Crystal record: Zr2IClBr4 (Amm2)

Zr2IClBr4 was derived from ZrIBr2 (Cmcm) by replacing 50% of the I by Cl in an ordered pattern.

We optimised the atoms and lattice with plane-wave r2SCAN+D3(BJ) in VASP, keeping the symmetry. We then ran the hybrid HSE06+D3(BJ) (VASP) on the result. For comparison we relaxed it with rev-vdW-DF2 (VASP).

Computing times, on virtual CPUs of a shared Intel Xeon server
Method | k-points | One run
r2SCAN+D3(BJ) (VASP) | 6×6×6 | not given
r2SCAN+D3(BJ) (GPAW) | 6×6×6 | 7 min on 8 CPUs
rev-vdW-DF2 (VASP) | 6×6×6 | not given
r2SCAN+rVV10 (VASP) | 6×6×6 | not given
SCAN+rVV10 (VASP) | 6×6×6 | not given
HSE03 (VASP) | 3×3×3 | not given
HSE06+D3(BJ) (VASP) | 6×6×6 | not given
One run is the wall time to compute the 8-atom cell from scratch, at fixed geometry with those k-points, plus any analysis of its bands, orbitals and charges, which differs between methods. HSE06+D3(BJ) (VASP) takes its exact exchange from every second k-point along each axis.

Spin-orbit coupling is left out of the properties listed below, though the crystal holds I. The formation energy's elemental references include the Br2 molecule and the I2 molecule. The density of states is a broadened average over interpolated bands, and can be 20% or more from the value at the Fermi level itself.

The crystal is orthorhombic (Amm2). Its primitive cell in JSON:
{"lattice_angstrom": [[5.8413, -3.5161, 0.0], [5.8413, 3.5161, 0.0], [0.0, 0.0, 6.2639]], "species": ["Br", "Br", "Br", "Br", "Zr", "Zr", "Cl", "I"], "fractional": [[0.307, 0.0219, 0.25], [0.6701, 0.0072, 0.75], [0.9928, 0.3299, 0.75], [0.9781, 0.693, 0.25], [0.9978, 0.0022, 0.99], [0.9978, 0.0022, 0.51], [0.7122, 0.2878, 0.25], [0.3442, 0.6558, 0.75]]}

Band gap (eV): r2SCAN+D3(BJ) gives 0.36, HSE06+D3(BJ) gives 1.01, rev-vdW-DF2 gives 0.00
Formation energy (eV/atom): r2SCAN+D3(BJ) gives −1.780, rev-vdW-DF2 gives −1.639
Volume per atom (Å³): r2SCAN+D3(BJ) gives 32.16, rev-vdW-DF2 gives 31.29
Density of states within 0.4 eV of E_F (states/eV per atom): rev-vdW-DF2 gives 0.63

In r2SCAN+D3(BJ) the gap is indirect; the valence edge is mainly Zr d; the conduction edge is mainly Zr d.

Its r2SCAN+D3(BJ) energy of mixing from ZrIBr2 and ZrClBr2 in the Cmcm structure is −4 meV/atom.